Relaxed structures: Ga2InSb3

In Ga2InSb3, one In atom in 4 was replaced by Si, Zn or Sn. All runs used one cell of 24 atoms, in which the atoms and the lattice relaxed.

Si substituting for In in Ga2InSb3 (P3m1), 1 in 4, relaxed in PBEsol (VASP):
{"group": "P3m1", "cell": {"a": 8.845, "c": 10.71}, "sites": [["Ga", "1b", "1/3", "2/3", 0.9823], ["Ga", "1c", "2/3", "1/3", 0.6809], ["Ga", "3d", 0.1658, 0.3317, 0.6654], ["Ga", "3d", 0.3275, 0.1637, 0.995], ["In", "3d", 0.0048, 0.5024, 0.338], ["Sb", "1a", 0, 0, 0.5785], ["Sb", "1b", "1/3", "2/3", 0.2307], ["Sb", "1c", "2/3", "1/3", 0.9309], ["Sb", "3d", 0.165, 0.33, 0.9133], ["Sb", "3d", 0.3194, 0.1597, 0.2445], ["Sb", "3d", 0.5012, 0.0024, 0.5989], ["Si", "1a", 0, 0, 0.3316]]}

Zn substituting for In in Ga2InSb3 (P3m1), 1 in 4, relaxed in PBEsol (VASP):
{"group": "P3m1", "cell": {"a": 8.745, "c": 10.797}, "sites": [["Ga", "1b", "1/3", "2/3", 0.993], ["Ga", "1c", "2/3", "1/3", 0.6741], ["Ga", "3d", 0.164, 0.328, 0.6698], ["Ga", "3d", 0.3323, 0.1661, 0.9982], ["In", "3d", 0.5035, 0.0069, 0.3338], ["Sb", "1a", 0, 0, 0.5806], ["Sb", "1b", "1/3", "2/3", 0.2373], ["Sb", "1c", "2/3", "1/3", 0.9199], ["Sb", "3d", 0.0003, 0.5002, 0.5938], ["Sb", "3d", 0.166, 0.332, 0.9148], ["Sb", "3d", 0.3126, 0.1563, 0.2413], ["Zn", "1a", 0, 0, 0.3398]]}

Sn substituting for In in Ga2InSb3 (P3m1), 1 in 4, relaxed in PBEsol (VASP):
{"group": "P3m1", "cell": {"a": 8.901, "c": 10.825}, "sites": [["Ga", "1b", "1/3", "2/3", 0.988], ["Ga", "1c", "2/3", "1/3", 0.6742], ["Ga", "3d", 0.1676, 0.3352, 0.6706], ["Ga", "3d", 0.3317, 0.1659, 0.9902], ["In", "3d", 0.0055, 0.5028, 0.339], ["Sb", "1a", 0, 0, 0.5974], ["Sb", "1b", "1/3", "2/3", 0.2338], ["Sb", "1c", "2/3", "1/3", 0.9205], ["Sb", "3d", 0.1663, 0.3325, 0.9163], ["Sb", "3d", 0.3398, 0.1699, 0.237], ["Sb", "3d", 0.5005, 0.001, 0.5981], ["Sn", "1a", 0, 0, 0.3328]]}
